Relaxed structures: BaAu2GaAl

Films of BaAu2GaAl with (100) faces were cut to different thicknesses. Each has the bulk's composition, and bare surfaces. The in-plane lattice was held at the bulk's, and all atoms relaxed.

BaAu2GaAl (I-4m2), relaxed in r2SCAN+D3(BJ)-ATM+SOC:
{"group": "I-4m2", "cell": {"a": 4.477, "c": 11.292}, "sites": [["Al", "2d", 0, 0.5, 0.75], ["Au", "4e", 0, 0, 0.3671], ["Ba", "2a", 0, 0, 0], ["Ga", "2c", 0, 0.5, 0.25]]}

The (100) surface of BaAu2GaAl (I-4m2), 4.5 Å film, relaxed in r2SCAN:
10
Lattice="11.5378 0 0 0 4.4901 0 0 0 15.2366" pbc="T T F"
Ba 5.792 2.245 6.291
Al 2.601 0 6.52
Ga 8.903 0 6.481
Au 1.426 2.245 6.772
Au 10.123 2.245 6.889
Au 4.354 0 8.347
Au 7.195 0 8.464
Al 8.37 2.245 8.717
Ga 3.134 2.245 8.756
Ba 0.023 0 8.946

The (100) surface of BaAu2GaAl (I-4m2), 4.5 Å film, relaxed in PBEsol:
10
Lattice="11.1793 0 0 0 4.4729 0 0 0 15.2366" pbc="T T F"
Ba 5.62 2.236 6.351
Al 2.561 0 6.483
Ga 8.584 0 6.454
Au 1.388 2.236 6.705
Au 9.795 2.236 6.816
Au 4.206 0 8.42
Au 6.978 0 8.531
Ga 2.994 2.236 8.782
Al 8.15 2.236 8.753
Ba 0.03 0 8.885

The (100) surface of BaAu2GaAl (I-4m2), 4.5 Å film, relaxed in r2SCAN+D3(BJ)-ATM+SOC:
10
Lattice="11.2956 0 0 0 4.4762 0 0 0 15.2366" pbc="T T F"
Ba 5.683 2.238 6.281
Al 2.569 0 6.492
Ga 8.684 0 6.465
Au 1.4 2.238 6.731
Au 9.902 2.238 6.863
Au 4.255 0 8.373
Au 7.048 0 8.506
Al 8.217 2.238 8.745
Ga 3.037 2.238 8.772
Ba 0.035 0 8.955

The (100) surface of BaAu2GaAl (I-4m2), 6.7 Å film, relaxed in r2SCAN:
15
Lattice="11.5378 0 0 0 4.4901 0 0 0 17.4731" pbc="T T F"
Ba 5.78 2.245 6.467
Ga 8.74 0 6.601
Al 2.767 0 6.711
Au 1.472 2.245 6.691
Au 10.066 2.245 6.714
Au 4.379 0 8.737
Au 7.198 0 8.737
Ba 11.502 0 8.737
Ga 3.076 2.245 8.737
Al 8.5 2.245 8.737
Al 2.767 0 10.763
Au 1.472 2.245 10.782
Au 10.066 2.245 10.759
Ga 8.74 0 10.872
Ba 5.78 2.245 11.006

The (100) surface of BaAu2GaAl (I-4m2), 6.7 Å film, relaxed in PBEsol:
15
Lattice="11.1793 0 0 0 4.4729 0 0 0 17.4731" pbc="T T F"
Ba 5.593 2.236 6.488
Ga 8.49 0 6.586
Al 2.668 0 6.671
Au 1.409 2.236 6.662
Au 9.774 2.236 6.691
Au 4.23 0 8.737
Au 6.975 0 8.737
Ba 11.156 0 8.737
Ga 2.968 2.236 8.737
Al 8.238 2.236 8.737
Al 2.668 0 10.802
Au 1.409 2.236 10.811
Au 9.774 2.236 10.782
Ga 8.49 0 10.887
Ba 5.593 2.236 10.985

The (100) surface of BaAu2GaAl (I-4m2), 6.7 Å film, relaxed in r2SCAN+D3(BJ)-ATM+SOC:
15
Lattice="11.2956 0 0 0 4.4762 0 0 0 17.4731" pbc="T T F"
Ba 5.659 2.238 6.446
Ga 8.563 0 6.592
Al 2.704 0 6.68
Au 1.444 2.238 6.664
Au 9.856 2.238 6.696
Au 4.267 0 8.737
Au 7.051 0 8.737
Ba 11.27 0 8.737
Ga 3.002 2.238 8.737
Al 8.324 2.238 8.737
Al 2.704 0 10.793
Au 1.444 2.238 10.809
Au 9.856 2.238 10.777
Ga 8.563 0 10.881
Ba 5.659 2.238 11.027

The (100) surface of BaAu2GaAl (I-4m2), 8.9 Å film, relaxed in r2SCAN:
20
Lattice="11.5378 0 0 0 4.4901 0 0 0 19.7097" pbc="T T F"
Ba 5.783 2.245 6.541
Ga 8.787 0 6.582
Au 1.478 2.245 6.636
Al 2.715 0 6.655
Au 10.064 2.245 6.715
Au 4.298 0 8.679
Au 7.249 0 8.699
Ba 11.529 0 8.799
Ga 2.941 2.245 8.831
Al 8.613 2.245 8.844
Al 2.844 0 10.866
Ga 8.71 0 10.878
Ba 5.76 2.245 10.91
Au 1.48 2.245 11.01
Au 10.067 2.245 11.031
Au 4.295 0 12.995
Au 7.247 0 13.073
Ga 3.018 2.245 13.128
Al 8.484 2.245 13.055
Ba 0.014 0 13.168

The (100) surface of BaAu2GaAl (I-4m2), 8.9 Å film, relaxed in PBEsol:
20
Lattice="11.1793 0 0 0 4.4729 0 0 0 19.7097" pbc="T T F"
Ba 5.605 2.236 6.543
Al 2.634 0 6.635
Ga 8.517 0 6.569
Au 1.412 2.236 6.612
Au 9.767 2.236 6.682
Au 4.183 0 8.686
Au 7.006 0 8.703
Ba 11.173 0 8.795
Ga 2.841 2.236 8.811
Al 8.347 2.236 8.827
Al 2.757 0 10.883
Ga 8.43 0 10.898
Ba 5.584 2.236 10.915
Au 1.416 2.236 11.007
Au 9.772 2.236 11.024
Au 4.178 0 13.028
Au 7.002 0 13.098
Ga 2.928 2.236 13.141
Al 8.224 2.236 13.075
Ba 0.015 0 13.167

The (100) surface of BaAu2GaAl (I-4m2), 8.9 Å film, relaxed in r2SCAN+D3(BJ)-ATM+SOC:
20
Lattice="11.2956 0 0 0 4.4762 0 0 0 19.7097" pbc="T T F"
Ba 5.668 2.238 6.498
Al 2.669 0 6.621
Ga 8.592 0 6.558
Au 1.448 2.238 6.62
Au 9.851 2.238 6.697
Au 4.205 0 8.678
Au 7.097 0 8.704
Ba 11.288 0 8.794
Ga 2.875 2.238 8.815
Al 8.433 2.238 8.83
Al 2.785 0 10.879
Ga 8.523 0 10.895
Ba 5.64 2.238 10.915
Au 1.45 2.238 11.006
Au 9.853 2.238 11.032
Au 4.203 0 13.012
Au 7.095 0 13.09
Al 8.317 2.238 13.089
Ba 0.021 0 13.211
Ga 2.944 2.238 13.152
